Crystal record: Nb3Ru5Ir4 (Pmmm)

Nb3Ru5Ir4 was modelled from Nb3Ru5Co4 (Pmmm; itself made from NbRu3 by substitution) by replacing Co by Ir.

We optimised the atoms and lattice with plane-wave r2SCAN in our DFT code, keeping the symmetry. For comparison we relaxed it with the hybrid HSE06 (our DFT code), PBEsol (our DFT code) and the machine-learned potential MACE-MPA-0.

Computing times, on virtual CPUs of a shared AMD EPYC server
Method | k-points | One run
r2SCAN (our DFT code) | 9×9×3 | 88 s on 1 CPU
PBEsol (our DFT code) | 9×9×3 | 54 s on 1 CPU
MS1 (VASP) | 9×9×3 | not given
r2SCAN+rVV10 (our DFT code) | 9×9×3 | 62 s on 1 CPU
HSE06 (our DFT code) | 9×9×3 | 55 s on 8 CPUs
MACE-MPA-0 | n/a | under 1 s on 1 CPU
One run is the wall time to compute the 12-atom cell from scratch, at fixed geometry with those k-points, plus any analysis of its bands, orbitals and charges, which differs between methods.

HSE06 tends to make a metal's bands too wide and its moments too large, so a GGA is often nearer to measurement. The density of states is a broadened average over interpolated bands, and can be 20% or more from the value at the Fermi level itself.

The crystal is orthorhombic (Pmmm). Its primitive cell in extended XYZ format, in Å:
12
Lattice="3.8867 0 0 0 3.8839 0 0 0 11.6347" pbc="T T T"
Ir 1.943 1.942 0
Ir 1.943 1.942 3.879
Ir 1.943 0 5.817
Ir 1.943 1.942 7.756
Nb 0 0 0
Nb 0 0 3.86
Nb 0 0 7.774
Ru 0 1.942 1.939
Ru 1.943 0 1.939
Ru 0 1.942 5.817
Ru 0 1.942 9.695
Ru 1.943 0 9.695

Formation energy (eV/atom): r2SCAN gives −0.425, HSE06 gives −0.496, PBEsol gives −0.386, MACE-MPA-0 gives −0.374
Volume per atom (Å³): r2SCAN gives 14.64, HSE06 gives 14.40, PBEsol gives 14.42, MACE-MPA-0 gives 15.15
Bulk modulus (GPa): r2SCAN gives 311, PBEsol gives 319, MACE-MPA-0 gives 309
Density of states within 0.4 eV of E_F (states/eV per atom): r2SCAN gives 0.80, HSE06 gives 0.66, PBEsol gives 0.82
Shear modulus (GPa): r2SCAN gives 166, PBEsol gives 172, MACE-MPA-0 gives 157
Debye temperature from elasticity (K): r2SCAN gives 455, PBEsol gives 462, MACE-MPA-0 gives 446
Highest phonon at Γ (cm⁻¹): PBEsol gives 229, MACE-MPA-0 gives 203

It has no band gap in r2SCAN, and the states at the Fermi level are mainly Ru d and Ir d. It has none in HSE06 either.

At 0 K, PBEsol finds no imaginary vibration at the zone centre.